Cr3MoN2 (Imm2)

This crystal was built from Ti3MoN2 (Imm2; itself made from Ti2N by substitution) by replacing Ti by Cr.

Structure relaxed by LDA in the program VASP. Relaxed separately: the machine-learned potential MACE-MPA-0.

Computing times, on virtual CPUs of a shared server
Method | k-points | One run
LDA (VASP) | 13×13×13 | 2.8 min on 4 CPUs
r2SCAN (VASP) | 13×13×13 | 5.4 min on 8 CPUs
MACE-MPA-0 | n/a | under 1 s on 1 CPU
One run is the wall time to compute the 6-atom cell from scratch, at fixed geometry with those k-points, plus any analysis of its bands, orbitals and charges, which differs between methods.

The density of states is a broadened average over interpolated bands, and can be 20% or more from the value at the Fermi level itself. The properties listed below are for a state with no moment on Cr.

Orthorhombic, Imm2 (No. 44), with a = 3.820 Å, b = 4.006 Å, c = 7.751 Å
N 2b (0, 1/2, 0.237), 2a (0, 0, 0.006)
Cr 2b (1/2, 0, 0.483), 2a (0, 0, 0.763), 2b (0, 1/2, 0.489)
Mo 2a (0, 0, 0.272)

At 0 K, MACE-MPA-0 finds no imaginary vibration in a supercell of 48 atoms.

Method | Formation energy (eV/atom) | Volume per atom (Å³) | Bulk modulus (GPa) | Density of states at E_F (states/eV per atom)
LDA | −0.593 | 9.88 | n/a | 0.73
MACE-MPA-0 | −0.275 | 10.29 | 200 | n/a

It has no band gap in LDA, and the states at the Fermi level are mainly Cr d.